Trigonal Pt3SO3 from first principles

This crystal was derived from Pt3O4 (Pm-3n) by replacing 25% of the O by S in an ordered pattern.

How was it computed?
Structure relaxed by r2SCAN in the program VASP. Also run on that structure: r2SCAN-L (VASP). Relaxed separately: the machine-learned potential SevenNet-l3i5.

Computing times, on virtual CPUs of a shared Intel Xeon server
Method | k-points | One run
r2SCAN (VASP) | 6×6×6 | 2.7 min on 4 CPUs
r2SCAN-L (VASP) | 6×6×6 | 4.3 min on 2 CPUs
SevenNet-l3i5 | n/a | 1.4 s on 1 CPU
One run is the wall time to compute the 14-atom cell from scratch, at fixed geometry with those k-points, plus any analysis of its bands, orbitals and charges, which differs between methods.

A machine-learned potential finds that this structure, once disturbed, distorts and gains at least 20 meV per atom. The formation energy's elemental references include the S8 molecule. r2SCAN-L is an orbital-free form of r2SCAN, which takes the density's Laplacian in place of the kinetic energy density. The density of states is a broadened average over interpolated bands, and can be 20% or more from the value at the Fermi level itself.

Where are the atoms?
data_Pt3SO3
_symmetry_space_group_name_H-M 'R-3c'
_symmetry_Int_Tables_number 167
_cell_length_a 8.395
_cell_length_b 8.395
_cell_length_c 9.725
_cell_angle_alpha 90
_cell_angle_beta 90
_cell_angle_gamma 120
loop_
_atom_site_label
_atom_site_fract_x
_atom_site_fract_y
_atom_site_fract_z
O1 0 0.4949 0.25
S1 0 0 0.25
Pt1 0 0.7404 0.25

What does the calculation predict?
Method | Formation energy (eV/atom) | Volume per atom (Å³) | Bulk modulus (GPa) | Density of states within 0.4 eV of E_F (states/eV per atom)
r2SCAN | −0.439 | 14.13 | n/a | 0.81
SevenNet-l3i5 | −0.329 | 14.27 | 164 | n/a
r2SCAN-L | n/a | n/a | n/a | 0.89

It has no band gap in r2SCAN, and the states at the Fermi level are mainly Pt d.

What is known of its stability?
At 0 K, SevenNet-l3i5 finds it unstable, with imaginary vibration at the zone centre (down to 110i cm⁻¹).